Relaxed structures: Ti2CoAuGe2

Films of Ti2CoAuGe2 with (100) faces were cut to different thicknesses. Each has the bulk's composition, and bare surfaces. Indices refer to the conventional cell of the ordered crystal (Pmn21). The in-plane lattice was held at the bulk's, and all atoms relaxed.

The (100) surface of Ti2CoAuGe2 (Pmn21), 3.8 Å film, relaxed in PBEsol (VASP):
12
Lattice="6.3056 0 0 0 7.4057 0 0 0 14.8948" pbc="T T F"
Ge 3.307 7.147 6.248
Ge 6.229 4.017 6.299
Au 3.675 4.319 6.253
Ti 1.793 2.218 6.473
Co 5.574 6.319 6.732
Ti 4.755 1.899 7.308
Ti 1.55 5.602 7.586
Co 0.732 2.616 8.163
Ti 4.513 5.921 8.422
Ge 0.077 0.314 8.596
Au 2.631 0.616 8.642
Ge 2.999 3.445 8.646

The (100) surface of Ti2CoAuGe2 (Pmn21), 5.7 Å film, relaxed in PBEsol (VASP):
18
Lattice="6.3056 0 0 0 7.4057 0 0 0 16.7895" pbc="T T F"
Ge 3.488 0.014 5.78
Ge 0.294 4.192 6.294
Au 3.026 4.963 6.365
Ti 1.499 1.627 6.702
Co 5.421 6.311 6.674
Ti 4.748 2.15 6.908
Au 3.335 0.1 8.395
Ge 6.108 0.376 8.395
Co 0.361 2.873 8.395
Ge 2.812 3.142 8.395
Ti 4.915 4.898 8.395
Ti 1.294 5.639 8.395
Ti 4.748 2.15 9.881
Ti 1.499 1.627 10.087
Co 5.421 6.311 10.115
Au 3.026 4.963 10.424
Ge 0.294 4.192 10.496
Ge 3.488 0.014 11.009

The (100) surface of Ti2CoAuGe2 (Pmn21), 7.6 Å film, relaxed in PBEsol (VASP):
24
Lattice="6.3056 0 0 0 7.4057 0 0 0 18.6843" pbc="T T F"
Au 2.248 5.657 5.918
Ge 4.147 7.215 6.028
Ge 0.136 4.237 6.246
Co 6.268 6.623 6.733
Ti 1.805 0.986 6.867
Ti 5.104 2.104 6.915
Ge 2.832 3.347 7.546
Ti 4.763 5.103 8.084
Co 0.587 2.796 8.251
Ti 1.43 5.706 8.477
Au 3.586 0.165 8.613
Ge 0.011 0.496 8.662
Ge 6.295 4.199 10.023
Au 2.719 3.867 10.071
Ti 4.875 2.003 10.208
Co 5.719 6.499 10.433
Ti 1.543 1.4 10.601
Ge 3.474 7.05 11.138
Ti 4.5 4.689 11.817
Ti 1.202 5.807 11.769
Co 0.038 2.92 11.952
Ge 6.17 0.534 12.439
Ge 2.159 3.512 12.657
Au 4.058 1.954 12.767
